Crystal record: RhCo3 (P4/mmm)

The starting structure is a calculated one from the Alexandria database (agm003163759).

The geometry is from PBEsol (VASP, 450 eV cutoff) under symmetry constraints. Single-point runs followed with r2SCAN (VASP) and OFR2 (VASP). Values from the machine-learned potential MACE-MPA-0 follow a separate relaxation.

Computing times, on virtual CPUs of a shared AMD EPYC server
Method | k-points | One run
PBEsol (VASP) | 14×14×5 | not given
r2SCAN (VASP) | 14×14×5 | not given
OFR2 (VASP) | 14×14×5 | not given
MACE-MPA-0 | n/a | under 1 s on 1 CPU
PBEsol+DMFT (w2dynamics) | 14×14×6 | 14 min on 8 CPUs
One run is the wall time to compute the 4-atom cell from scratch, at fixed geometry with those k-points, plus any analysis of its bands, orbitals and charges, which differs between methods. DMFT's k-points and times are for primitive cells, which can have fewer atoms, and one run covers its bands and all the iterations of its loop.

The Fermi velocity is from interpolated bands, which at times puts it 10 to 20% too low. OFR2 is an orbital-free form of r2SCAN, made for metals, which takes the density's Laplacian in place of the kinetic energy density. The density of states is a broadened average over interpolated bands, and can be 20% or more from the value at the Fermi level itself. Bulk RhCo3 was computed with parallel spins. At its relaxed geometry under PBEsol, the lower of two antiparallel starts ends within 15 meV per magnetic atom, so the true order is left open.

Property | PBEsol | MACE-MPA-0 | r2SCAN | OFR2
Formation energy (eV/atom) | 0.072 | 0.056 | n/a | n/a
Spin moment per atom (μB) | 1.38 | n/a | 1.61 | 1.46
Volume per atom (Å³) | 11.32 | 11.94 | n/a | n/a
Bulk modulus (GPa) | 234 | 212 | n/a | n/a
Density of states at E_F (states/eV per atom) | 1.36 | n/a | 0.81 | 1.15
Shear modulus (GPa) | 115 | 105 | n/a | n/a
Debye temperature from elasticity (K) | 495 | 477 | n/a | n/a
Highest phonon at Γ (cm⁻¹) | 248 | 222 | n/a | n/a
Mean Fermi velocity (10⁵ m/s) | 2.8 | n/a | 4.2 | 3.2

It has no band gap in PBEsol, and the states at the Fermi level are mainly Co d and Rh d. In Quantum ESPRESSO, PBEsol gives a density of states at E_F of 1.24 states/eV per atom. Dynamical mean-field theory (PBEsol+DMFT in w2dynamics; U = 7.3 eV and J = 0.88 eV on Co d; U = 4.5 eV and J = 0.67 eV on Rh d) describes the paramagnet at 600 K. Such results depend on U and J. The paramagnet is a Fermi liquid. It has a mass enhancement of 2.2 and unscreened d moments of up to 0.8 μB.

At 0 K, PBEsol finds no imaginary vibration at the zone centre. In PBEsol it is unstable against its elements.

The crystal is tetragonal (P4/mmm). Its primitive cell in POSCAR format:
RhCo3
1.0
2.5562 0 0
0 2.5562 0
0 0 6.9302
Co Rh
3 1
Direct
0 0 0
0.5 0.5 0.2343
0.5 0.5 0.7657
0 0 0.5